ZnTlAlS4 (I-4)

ZnTlAlS4 was modelled from ZnGaAlS4 (I-4) by replacing Ga by Tl.

Method
Our DFT code relaxed the cell in r2SCAN, with our DFT code's soft PAW datasets, plane waves to 500 eV, Gaussian smearing of 0.02 eV. That geometry also served for the hybrid HSE06 (our DFT code). A copy was also relaxed with PBEsol (our DFT code).

Computing times, on virtual CPUs of a shared AMD EPYC server
Method | k-points | One run
r2SCAN (our DFT code) | 7×7×7 | 60 s on 1 CPU
PBEsol (our DFT code) | 7×7×7 | 36 s on 1 CPU
HLE17 (VASP) | 7×7×7 | not given
rSCAN (GPAW) | 7×7×7 | not given
HISS (our DFT code) | 4×4×4 | 61 s on 1 CPU
HSE06 (our DFT code) | 4×4×4 | 60 s on 1 CPU
One run is the wall time to compute the 7-atom cell from scratch, at fixed geometry with those k-points, plus any analysis of its bands, orbitals and charges, which differs between methods.

Spin-orbit coupling is left out of the properties listed below, though the crystal holds Tl. The formation energy's elemental references include the S8 molecule. For the thermal conductivity, force constants were fitted to randomly displaced supercells, with k-meshes of their own, for the phonons' Boltzmann equation with three-phonon, four-phonon and isotope scattering. The crystal is perfect, ordered and at its 0 K volume, and conduction and scattering by electrons are left out. With r2SCAN or PBEsol, half of about 90 measured crystals came within a fifth and nine in ten within a factor of 2, not counting the softest and most anharmonic, for which no value is given. A random alloy can conduct several times less than an ordered one, and tens of times less if its masses differ widely. A learned potential lacks long-range dipole forces, and is typically 10 to 25% from DFT.

Properties
Property | Method and value
Band gap (eV) | r2SCAN gives 1.79, HSE06 gives 2.39, PBEsol gives 1.29
Formation energy (eV/atom) | r2SCAN gives −0.819, PBEsol gives −0.668
Volume per atom (Å³) | r2SCAN gives 22.84, PBEsol gives 22.15
Mean lattice thermal conductivity at 300 K (W/(m K)) | r2SCAN gives 7.0

In r2SCAN the gap is direct; the valence edge is mainly S p; the conduction edge is mainly S p and Tl s.

Stability
At 0 K, r2SCAN finds no imaginary vibration at the zone centre.

Structure
Tetragonal, I-4 (No. 82), with a = 5.325 Å, c = 11.279 Å
Al 2b (0, 0, 1/2)
S 8g (0.219, 0.267, 0.3824)
Zn 2a (0, 0, 0)
Tl 2d (1/2, 0, 1/4)